Relaxed structures: AuSn2

In AuSn2, every Au atom was replaced by Ni or Ag. Each began in the structure of AuSn2, and the atoms and the lattice relaxed within its symmetry.

AuSn2 (R-3m), relaxed in LDA (VASP):
{"group": "R-3m", "cell": {"a": 4.6, "c": 11.906}, "sites": [["Au", "3a", 0, 0, 0], ["Sn", "6c", 0, 0, 0.2451]]}

AuSn2 (R-3m), relaxed in r2SCAN-L (VASP):
{"group": "R-3m", "cell": {"a": 4.658, "c": 12.423}, "sites": [["Au", "3a", 0, 0, 0], ["Sn", "6c", 0, 0, 0.2414]]}

NiSn2 (Fm-3m), relaxed in r2SCAN-L (VASP):
{"group": "Fm-3m", "cell": {"a": 6.257}, "sites": [["Ni", "4a", 0, 0, 0], ["Sn", "8c", 0.25, 0.25, 0.25]]}

AgSn2 (R-3m), relaxed in r2SCAN (our DFT code):
{"group": "R-3m", "cell": {"a": 4.584, "c": 12.651}, "sites": [["Ag", "3a", 0, 0, 0], ["Sn", "6c", 0, 0, 0.2327]]}

AgSn2 (R-3m), relaxed in LDA (VASP):
{"group": "R-3m", "cell": {"a": 4.546, "c": 12.128}, "sites": [["Ag", "3a", 0, 0, 0], ["Sn", "6c", 0, 0, 0.2395]]}

AgSn2 (R-3m), relaxed in r2SCAN-L (VASP):
{"group": "R-3m", "cell": {"a": 4.599, "c": 12.867}, "sites": [["Ag", "3a", 0, 0, 0], ["Sn", "6c", 0, 0, 0.2301]]}

AgSn2 (R-3m), relaxed in HSE06 (our DFT code):
{"group": "R-3m", "cell": {"a": 4.574, "c": 12.782}, "sites": [["Ag", "3a", 0, 0, 0], ["Sn", "6c", 0, 0, 0.2311]]}

NiSn2 (R-3m), held on the lattice of AuSn2, relaxed in r2SCAN (our DFT code):
{"group": "R-3m", "cell": {"a": 4.657, "c": 12.125}, "sites": [["Ni", "3a", 0, 0, 0], ["Sn", "6c", 0, 0, 0.2505]]}

NiSn2 (R-3m), held on the lattice of AuSn2, relaxed in PBEsol (our DFT code):
{"group": "R-3m", "cell": {"a": 4.637, "c": 11.991}, "sites": [["Ni", "3a", 0, 0, 0], ["Sn", "6c", 0, 0, 0.2504]]}

NiSn2 (R-3m), held on the lattice of AuSn2, relaxed in LDA (VASP):
{"group": "R-3m", "cell": {"a": 4.6, "c": 11.907}, "sites": [["Ni", "3a", 0, 0, 0], ["Sn", "6c", 0, 0, 0.2505]]}

NiSn2 (R-3m), held on the lattice of AuSn2, relaxed in r2SCAN-L (VASP):
{"group": "R-3m", "cell": {"a": 4.659, "c": 12.418}, "sites": [["Ni", "3a", 0, 0, 0], ["Sn", "6c", 0, 0, 0.2539]]}

NiSn2 (R-3m), held on the lattice of AuSn2, relaxed in HSE06 (our DFT code):
{"group": "R-3m", "cell": {"a": 4.686, "c": 11.964}, "sites": [["Ni", "3a", 0, 0, 0], ["Sn", "6c", 0, 0, 0.2511]]}
